Relaxed structures: VZn3

In VZn3, every V atom was replaced by Ti, Mn or Nb. Each began in the structure of VZn3, and the atoms and the lattice relaxed within its symmetry.

TiZn3 (Pm-3m), relaxed in WC (SIESTA):
{"group": "Pm-3m", "cell": {"a": 3.845}, "sites": [["Ti", "1a", 0, 0, 0], ["Zn", "3c", 0, 0.5, 0.5]]}

MnZn3 (Pm-3m), spin-polarized, not the ground state, relaxed in WC (SIESTA):
{"group": "Pm-3m", "cell": {"a": 3.739}, "sites": [["Mn", "1a", 0, 0, 0], ["Zn", "3c", 0, 0.5, 0.5]]}

NbZn3 (Pm-3m), relaxed in WC (SIESTA):
{"group": "Pm-3m", "cell": {"a": 3.867}, "sites": [["Nb", "1a", 0, 0, 0], ["Zn", "3c", 0, 0.5, 0.5]]}

TiZn3 (Pm-3m), held on the lattice of VZn3, relaxed in PBEsol (VASP):
{"group": "Pm-3m", "cell": {"a": 3.765}, "sites": [["Ti", "1a", 0, 0, 0], ["Zn", "3c", 0, 0.5, 0.5]]}

TiZn3 (Pm-3m), held on the lattice of VZn3, relaxed in WC (SIESTA):
{"group": "Pm-3m", "cell": {"a": 3.764}, "sites": [["Ti", "1a", 0, 0, 0], ["Zn", "3c", 0, 0.5, 0.5]]}
